Relaxed structures: Hf2SnS6

Sheets with different numbers of (001) layers were taken from layered Hf2SnS6, stacked as in the bulk. Indices refer to the conventional cell of the ordered crystal (C2/m). On the hexagonal axes of the simpler crystal in which Sn and Hf aren't told apart, (001) is of the type {0001}. Each sheet stands free in vacuum, and its atoms and in-plane lattice relaxed.

Hf2SnS6 (C2/m), relaxed in r2SCAN+D3(BJ) (VASP):
{"group": "C2/m", "cell": {"a": 18.99, "b": 3.627, "c": 5.91, "beta": 90.71}, "sites": [["Hf", "4i", 0.1683, 0, 0.9816], ["S", "4i", 0.0581, 0, 0.2391], ["S", "4i", 0.1119, 0.5, 0.7451], ["S", "4i", 0.2198, 0.5, 0.2381], ["Sn", "2b", 0, 0.5, 0]]}

Hf2SnS6 (C2/m), relaxed in rev-vdW-DF2 (VASP):
{"group": "C2/m", "cell": {"a": 19.036, "b": 3.632, "c": 5.867, "beta": 90.85}, "sites": [["Hf", "4i", 0.1688, 0, 0.9769], ["S", "4i", 0.0594, 0, 0.2429], ["S", "4i", 0.1124, 0.5, 0.7373], ["S", "4i", 0.219, 0.5, 0.2415], ["Sn", "2b", 0, 0.5, 0]]}

A sheet of Hf2SnS6 (C2/m), 1 layer, relaxed in r2SCAN+D3(BJ) (VASP):
9
Lattice="9.672 -0.0027 0 -0.6803 3.566 0 0 0 16.0822" pbc="T T F"
S 1.759 2.183 6.52
S 5.259 1.003 6.641
S 7.919 3.359 6.63
Hf 3.142 0.599 7.913
Sn -0.34 1.783 8.041
Hf 5.85 2.964 8.17
S 3.733 2.56 9.441
S 1.073 0.205 9.452
S 7.233 1.38 9.562

A sheet of Hf2SnS6 (C2/m), 1 layer, relaxed in rev-vdW-DF2 (VASP):
9
Lattice="9.6795 -0.0016 0 -0.6804 3.5666 0 0 0 16.0822" pbc="T T F"
S 1.769 2.186 6.476
S 5.293 1.01 6.642
S 7.898 3.355 6.627
Hf 3.155 0.602 7.867
Sn -0.34 1.783 8.041
Hf 5.844 2.963 8.215
S 3.706 2.555 9.44
S 1.101 0.21 9.455
S 7.23 1.379 9.607

A sheet of Hf2SnS6 (C2/m), 2 layers, relaxed in r2SCAN+D3(BJ) (VASP):
18
Lattice="9.6681 -0.0024 0 -0.6799 3.564 0 0 0 21.9485" pbc="T T F"
S 1.763 2.183 6.483
S 5.248 1.001 6.601
S 7.912 3.356 6.583
Hf 3.137 0.598 7.886
Sn -0.339 1.782 7.99
Hf 5.844 2.962 8.124
S 1.062 0.203 9.408
S 3.734 2.559 9.408
S 7.227 1.379 9.512
S 1.677 2.167 12.436
S 5.17 0.986 12.54
S 7.842 3.343 12.541
Hf 3.06 0.584 13.825
Sn 9.243 1.763 13.959
Hf 5.767 2.947 14.063
S 3.657 2.544 15.348
S 0.992 0.189 15.366
S 7.142 1.362 15.465

A sheet of Hf2SnS6 (C2/m), 2 layers, relaxed in rev-vdW-DF2 (VASP):
18
Lattice="9.6824 -0.001 0 -0.6804 3.5666 0 0 0 21.9485" pbc="T T F"
S 1.778 2.187 6.471
S 5.278 1.007 6.624
S 7.897 3.355 6.6
Hf 3.151 0.601 7.879
Sn -0.337 1.784 8.009
Hf 5.843 2.963 8.186
S 1.085 0.207 9.442
S 3.716 2.557 9.442
S 7.227 1.379 9.578
S 1.691 2.171 12.371
S 5.201 0.992 12.507
S 7.833 3.343 12.507
Hf 3.075 0.587 13.762
Sn 9.255 1.766 13.939
Hf 5.767 2.948 14.07
S 1.02 0.195 15.349
S 3.64 2.543 15.324
S 7.14 1.362 15.478
